Relaxed structures: TiMoN

One point defect at a time was put into TiMoN: N vacancy; Ti vacancy; Ti-on-Mo antisite. The perfect cell has 27 atoms. Its lattice was held, and the atoms relaxed.

TiMoN (P3m1), relaxed in r2SCAN (VASP):
{"group": "P3m1", "cell": {"a": 3.004, "c": 4.68}, "sites": [["Mo", "1b", "1/3", "2/3", 0.7542], ["N", "1a", 0, 0, 0.4923], ["Ti", "1c", "2/3", "1/3", 0.2535]]}

A neutral N vacancy in TiMoN (P3m1), 27-atom cell, relaxed in r2SCAN (VASP):
{"group": "R3m", "cell": {"a": 9.013, "c": 14.039}, "sites": [["Mo", "9b", 0.2181, 0.4362, 0.5882], ["Mo", "9b", 0.2199, 0.4398, 0.9183], ["Mo", "9b", 0.2205, 0.1103, 0.5833], ["N", "3a", 0, 0, 0.1658], ["N", "3a", 0, 0, 0.495], ["N", "18c", 0.002, 0.3345, 0.4975], ["Ti", "9b", 0.106, 0.553, 0.4151], ["Ti", "9b", 0.1084, 0.5542, 0.0842], ["Ti", "9b", 0.1104, 0.2208, 0.0852]]}

A neutral N vacancy in TiMoN (P3m1), 27-atom cell, relaxed in PBEsol (Quantum ESPRESSO):
{"group": "R3m", "cell": {"a": 8.972, "c": 13.866}, "sites": [["Mo", "9b", 0.2194, 0.4388, 0.5872], ["Mo", "9b", 0.2199, 0.4398, 0.9171], ["Mo", "9b", 0.2208, 0.1104, 0.5819], ["N", "3a", 0, 0, 0.167], ["N", "3a", 0, 0, 0.4955], ["N", "18c", 0.0032, 0.3356, 0.4981], ["Ti", "9b", 0.106, 0.553, 0.415], ["Ti", "9b", 0.1085, 0.5543, 0.0849], ["Ti", "9b", 0.1105, 0.2211, 0.0864]]}

A neutral Ti vacancy in TiMoN (P3m1), 27-atom cell, relaxed in r2SCAN (VASP):
{"group": "R3m", "cell": {"a": 9.013, "c": 14.039}, "sites": [["Mo", "9b", 0.1071, 0.5536, 0.3639], ["Mo", "9b", 0.108, 0.2159, 0.0268], ["Mo", "9b", 0.1109, 0.5555, 0.0304], ["N", "9b", 0.2203, 0.4406, 0.6082], ["N", "9b", 0.2211, 0.4422, 0.2745], ["N", "9b", 0.2219, 0.4437, 0.9417], ["Ti", "3a", 0, 0, 0.194], ["Ti", "3a", 0, 0, 0.5312], ["Ti", "18c", 0.0057, 0.3372, 0.5293]]}

A neutral Ti vacancy in TiMoN (P3m1), 27-atom cell, relaxed in PBEsol (Quantum ESPRESSO):
{"group": "R3m", "cell": {"a": 8.972, "c": 13.866}, "sites": [["Mo", "9b", 0.1079, 0.554, 0.3624], ["Mo", "9b", 0.1083, 0.2166, 0.0258], ["Mo", "9b", 0.111, 0.222, 0.3625], ["N", "9b", 0.2211, 0.4421, 0.2754], ["N", "9b", 0.2215, 0.4431, 0.6083], ["N", "9b", 0.2218, 0.4437, 0.9422], ["Ti", "3a", 0, 0, 0.1948], ["Ti", "3a", 0, 0, 0.5317], ["Ti", "18c", 0.0051, 0.336, 0.5302]]}

A neutral Ti-on-Mo antisite in TiMoN (P3m1), 27-atom cell, relaxed in r2SCAN (VASP):
{"group": "R3m", "cell": {"a": 9.013, "c": 14.039}, "sites": [["Mo", "3a", 0, 0, 0.1401], ["Mo", "3a", 0, 0, 0.4741], ["Mo", "18c", 0.0027, 0.3344, 0.1404], ["N", "9b", 0.1089, 0.2178, 0.7207], ["N", "9b", 0.1109, 0.2218, 0.0524], ["N", "9b", 0.111, 0.222, 0.386], ["Ti", "3a", 0, 0, 0.8068], ["Ti", "9b", 0.2217, 0.4433, 0.641], ["Ti", "9b", 0.2217, 0.1109, 0.6395], ["Ti", "9b", 0.2221, 0.4441, 0.9727]]}

A neutral Ti-on-Mo antisite in TiMoN (P3m1), 27-atom cell, relaxed in PBEsol (Quantum ESPRESSO):
{"group": "R3m", "cell": {"a": 8.972, "c": 13.866}, "sites": [["Mo", "3a", 0, 0, 0.1387], ["Mo", "3a", 0, 0, 0.4726], ["Mo", "18c", 0.0019, 0.3342, 0.139], ["N", "9b", 0.1088, 0.2176, 0.7212], ["N", "9b", 0.111, 0.2219, 0.0531], ["N", "9b", 0.1111, 0.2222, 0.3865], ["Ti", "3a", 0, 0, 0.8063], ["Ti", "9b", 0.2214, 0.4427, 0.6417], ["Ti", "9b", 0.2216, 0.1108, 0.6401], ["Ti", "9b", 0.222, 0.4441, 0.9735]]}
